Orthorhombic SrGd2Pd6P6 from first principles

The starting structure is that of SrNi2P2 (Immm), with the Sr on one of its sites replaced by Gd, and Ni replaced by Pd.

VASP relaxed the atoms and the lattice in PBE+U, with PBE PAW potentials (P, Sr_sv, Pd, Gd), a 520 eV cutoff, Gaussian smearing of 0.1 eV, U = 6 eV on Gd f and 7×7×7 k-points along the computed cell's own vectors. The spins are collinear and spin–orbit coupling is left out, so no moment has an orbital part. An atom's moment is the part within a sphere round it, so the atoms' moments needn't add up to the cell's. In a test, a search of spin orders like the one below ended with antiparallel spins for three in four known antiferromagnets, and with parallel ones for seven in eight ferromagnets.

Computing times, on virtual CPUs of a shared Intel Xeon server
Method | k-points | Work | Runs | Total CPU time
PBE+U (VASP) | 7×7×7 | 1 cell of 15 atoms, relaxed | 5 | 7.9 h
A total includes any relaxation, mostly from another method's geometry, and further runs for band edges, spin states, other properties or references, whose cells and meshes can differ.

The PBE+U formation energy is against the pure elements, each relaxed by the same method, and has no fitted corrections. In a test on known compounds, such values lay typically 0.05 eV per atom from measured enthalpies, and over 0.18 in one case of ten. It doesn't show whether the crystal is stable against other compounds.

The crystal is orthorhombic (Immm). Its 15-atom cell in POSCAR format:
SrGd2Pd6P6
1.0
4.1688 0 0
-2.0844 4.938 6.2952
2.0844 -4.938 6.2952
P Sr Pd Gd
6 1 6 2
Direct
0.6131 0.2834 0.0572
0.3869 0.7166 0.9428
0.6131 0.9428 0.7166
0.3884 0.3884 0.6116
0.3869 0.0572 0.2834
0.6116 0.6116 0.3884
0 0 0
0.7455 0.58 0.089
0.7625 0.2625 0.7375
0.2375 0.7375 0.2625
0.2545 0.089 0.58
0.2545 0.42 0.911
0.7455 0.911 0.42
0 0.33 0.33
0 0.67 0.67

Spin moments in μB, in the same order of atoms:
PBE+U: −0.01 0.01 0.01 0.00 −0.01 0.00 0.00 0.00 0.00 0.00 0.00 0.00 0.00 6.90 −6.90

Property | Method and value
Net spin moment of the 15-atom cell | PBE+U gives 0.00 μB
Formation energy | PBE+U gives −0.911 eV/atom
Volume | PBE+U gives 17.28 Å³ per atom

In PBE+U the state given has antiparallel spins that cancel, and no gap or one of under 0.1 eV. Its spins started with sizes of 7 μB on Gd. The crystal was first relaxed from a start with parallel spins, and one other pattern of signs was then tried at that geometry. That lay 3 meV per atom of Gd below the first state, so it was relaxed in its turn and is the one given. The first had parallel spins, with a net moment of 14.08 μB for this cell. So small a difference leaves the true order open. The relaxation kept the symmetry of the atoms and their starting spins. Any distortions of under 0.02 Å were then averaged out.